Relaxed structures: NaLiVO2

A uniaxial stress strained NaLiVO2 along [010]. Positive strain is tensile. Indices refer to the conventional cell of the ordered crystal (Cm). The atoms and the rest of the lattice relaxed, so that the only stress is the imposed one.

NaLiVO2 (Cm), -0.75% uniaxial strain along [010], spin-polarized, relaxed in PBE (VASP):
{"group": "Pm", "cell": {"a": 5.182, "b": 2.935, "c": 8.179, "beta": 90.7}, "sites": [["Li", "1a", 0.6639, 0, 0.2188], ["Li", "1b", 0.1639, 0.5, 0.2187], ["Na", "1a", 0.3375, 0, 0.8228], ["Na", "1b", 0.8376, 0.5, 0.8228], ["O", "1a", 0.3348, 0, 0.3408], ["O", "1a", 0.6641, 0, 0.6278], ["O", "1b", 0.1643, 0.5, 0.6278], ["O", "1b", 0.8346, 0.5, 0.3408], ["V", "1a", 0.9996, 0, 0.4899], ["V", "1b", 0.4996, 0.5, 0.4899]]}

NaLiVO2 (Cm), +0.75% uniaxial strain along [010], spin-polarized, relaxed in PBE (VASP):
{"group": "Cm", "cell": {"a": 5.167, "b": 2.979, "c": 8.165, "beta": 90.36}, "sites": [["Li", "2a", 0.1676, 0.5, 0.2199], ["Na", "2a", 0.3321, 0, 0.8218], ["O", "2a", 0.1626, 0.5, 0.6273], ["O", "2a", 0.3372, 0, 0.3411], ["V", "2a", 0.0004, 0, 0.4899]]}

NaLiVO2 (Cm), +1.5% uniaxial strain along [010], spin-polarized, relaxed in PBE (VASP):
{"group": "Cm", "cell": {"a": 5.162, "b": 3.001, "c": 8.157, "beta": 90.35}, "sites": [["Li", "2a", 0.3317, 0, 0.7794], ["Na", "2a", 0.1691, 0.5, 0.1787], ["O", "2a", 0.1621, 0.5, 0.6588], ["O", "2a", 0.3378, 0, 0.373], ["V", "2a", 0.4992, 0.5, 0.51]]}

NaLiVO2 (Cm), +1.5% uniaxial strain along [010], other dimensions held, spin-polarized, relaxed in PBE (VASP):
{"group": "Pm", "cell": {"a": 5.174, "b": 3.001, "c": 8.173, "beta": 90.37}, "sites": [["Li", "1a", 0.6678, 0, 0.2213], ["Li", "1b", 0.1677, 0.5, 0.2213], ["Na", "1a", 0.3316, 0, 0.8205], ["Na", "1b", 0.8316, 0.5, 0.8205], ["O", "1a", 0.3371, 0, 0.3416], ["O", "1a", 0.6629, 0, 0.6266], ["O", "1b", 0.1628, 0.5, 0.6266], ["O", "1b", 0.8372, 0.5, 0.3416], ["V", "1a", 0.0006, 0, 0.49], ["V", "1b", 0.5006, 0.5, 0.49]]}
